Cr3Ge2 (P-6m2)

This crystal was built from Fe3Ge2 (P-6m2) by replacing Fe by Cr.

Method
Structure relaxed by PBEsol in a DFT program. Relaxed separately: the machine-learned potential PET-OMat-S and r2SCAN.

Computing times, on virtual CPUs of a shared Intel Xeon (Granite Rapids) server
Method | k-points | One run
PBEsol | 10×10×7 | 28 s on 1 CPU
r2SCAN | 10×10×7 | 27 s on 1 CPU
PET-OMat-S | n/a | under 1 s on 1 CPU
One run is the wall time to compute the 5-atom cell from scratch, at fixed geometry with those k-points, plus any analysis of its bands, orbitals and charges, which differs between methods.

The properties listed below are for a state with no moment on Cr. The density of states is a broadened average over interpolated bands, and can be 20% or more from the value at the Fermi level itself.

Properties
Property | Method and value
Formation energy (eV/atom) | PBEsol gives 0.033, PET-OMat-S gives 0.071
Volume per atom (Å³) | PBEsol gives 13.48, PET-OMat-S gives 14.16, r2SCAN gives 13.68
Bulk modulus (GPa) | PBEsol gives 195, PET-OMat-S gives 71, r2SCAN gives 192
Density of states at E_F (states/eV per atom) | PBEsol gives 0.69, r2SCAN gives 0.62
Shear modulus (GPa) | PBEsol gives 72, PET-OMat-S gives 66, r2SCAN gives 75
Debye temperature from elasticity (K) | PBEsol gives 437, PET-OMat-S gives 414, r2SCAN gives 446
Highest phonon at Γ (cm⁻¹) | PBEsol gives 386, PET-OMat-S gives 327, r2SCAN gives 378

It has no band gap in PBEsol, and the states at the Fermi level are mainly Cr d.

Stability
At 0 K, PBEsol finds no imaginary vibration at the zone centre. In PBEsol it is unstable against its elements.

Structure
{"space_group": "P-6m2 (No. 187)", "abc_angstrom": [4.039, 4.039, 4.771], "angles": [90, 90, 120], "sites": [["Cr", "2g", 0, 0, 0.259], ["Cr", "1e", 0.6667, 0.3333, 0], ["Ge", "1f", 0.6667, 0.3333, 0.5], ["Ge", "1c", 0.3333, 0.6667, 0]]}